CoWSi2 (P4/mmm)

This crystal was modelled from TiVSi2 (Pmm2; itself made from TiSi by substitution) by replacing Ti by Nb, then replacing Nb by Co, then replacing V by W.

How was it computed?
The geometry is from PBE (420 eV cutoff) under symmetry constraints. Values from the machine-learned potential PET-OMat-S and r2SCAN follow a separate relaxation.

Computing times, on virtual CPUs of a shared Intel Xeon (Granite Rapids) server
Method | k-points | One run
PBE | 9×11×10 | 34 s on 1 CPU
r2SCAN | 9×11×10 | 78 s on 1 CPU
PET-OMat-S | n/a | under 1 s on 1 CPU
One run is the wall time to compute the 4-atom cell from scratch, at fixed geometry with those k-points, plus any analysis of its bands, orbitals and charges, which differs between methods.

The cell's proportions changed by 22% as it relaxed. A machine-learned potential finds that this structure, once disturbed, distorts and gains at least 51 meV per atom. The density of states is a broadened average over interpolated bands, and can be 20% or more from the value at the Fermi level itself. The properties listed below are for a state with no moment on Co. The Fermi velocity is from interpolated bands, which at times puts it 10 to 20% too low.

Where are the atoms?
The crystal is tetragonal (P4/mmm). Its primitive cell in POSCAR format:
CoWSi2
1.0
4.143 0 0
0 2.9681 0
0 0 4.143
Si Co W
2 1 1
Direct
0 0.5 0.5508
0.5 0.5 0.0508
0 0 0.0508
0.5 0 0.5508

What does the calculation predict?
Formation energy (eV/atom): PBE gives −0.115, PET-OMat-S gives −0.121
Volume per atom (Å³): PBE gives 12.74, PET-OMat-S gives 12.75, r2SCAN gives 12.38
Bulk modulus (GPa): PET-OMat-S gives 205
Density of states at E_F (states/eV per atom): PBE gives 0.64, r2SCAN gives 0.58
Highest phonon at Γ (cm⁻¹): PBE gives 405, PET-OMat-S gives 406
Mean Fermi velocity (10⁵ m/s): PBE gives 4.5, r2SCAN gives 4.8

It has no band gap in PBE, and the states at the Fermi level are mainly W d and Co d.

What is known of its stability?
At 0 K, PBE finds no imaginary vibration at the zone centre, though PET-OMat-S finds it unstable, with imaginary vibration in a supercell of 64 atoms (down to 67i cm⁻¹).